Computed properties of NaIF2 (P63/mmc)

This crystal was built from CsIF2 (P63/mmc) by replacing Cs by Na.

Structure relaxed by HSE06 in our DFT code. Also run on that structure: the hybrid DD-r2SCANH+SOC (our DFT code). Relaxed separately: r2SCAN (our DFT code) and the machine-learned potential PET-MAD-S 1.6.

Computing times, on virtual CPUs of a shared AMD EPYC server
Method | k-points | One run
HSE06 (our DFT code) | 7×7×2 | 40 s on 2 CPUs
r2SCAN (our DFT code) | 7×7×2 | 19 s on 1 CPU
r2SCAN+D3(BJ) (GPAW) | 7×7×2 | not given
DD-r2SCANH+SOC (our DFT code) | 4×4×1 | 2.4 min on 2 CPUs
PET-MAD-S 1.6 | n/a | under 1 s on 1 CPU
One run is the wall time to compute the 8-atom cell from scratch, at fixed geometry with those k-points, plus any analysis of its bands, orbitals and charges, which differs between methods. One run of DD-r2SCANH+SOC (our DFT code) leaves out the run for its permittivity.

A machine-learned potential finds that this structure, once disturbed, distorts and gains at least 15 meV per atom. The formation energy's elemental references include the I2 molecule. DD-r2SCANH is a dielectric-dependent global hybrid on r2SCAN, whose share of exact exchange is 1/ε∞. By the cell's electronic permittivity in r2SCAN, 1/ε∞ is 39.5%.

{"space_group": "P63/mmc (No. 194)", "abc_angstrom": [4.015, 4.015, 12.238], "angles": [90, 90, 120], "sites": [["F", "4f", 0.3333, 0.6667, 0.0772], ["I", "2c", 0.3333, 0.6667, 0.25], ["Na", "2a", 0, 0, 0]]}

Na has 6 F at 2.50 Å.

Band gap (eV): HSE06 gives 1.86, r2SCAN gives 0.89, DD-r2SCANH+SOC gives 3.53
Formation energy (eV/atom): HSE06 gives −1.807, r2SCAN gives −1.900, PET-MAD-S 1.6 gives −1.938
Volume per atom (Å³): HSE06 gives 21.36, r2SCAN gives 20.85, PET-MAD-S 1.6 gives 20.42
Harmonic-mean electron mass (m_e): r2SCAN gives 0.713
Harmonic-mean hole mass (m_e): r2SCAN gives 0.84
Highest TO phonon at Γ (cm⁻¹): HSE06 gives 480, r2SCAN gives 470, PET-MAD-S 1.6 gives 471

In HSE06 the gap is direct. LDA in the program VASP disagrees on the band gap, giving 0.00 eV.

At 0 K, HSE06 finds it unstable, with imaginary vibration at the zone centre (down to 51i cm⁻¹).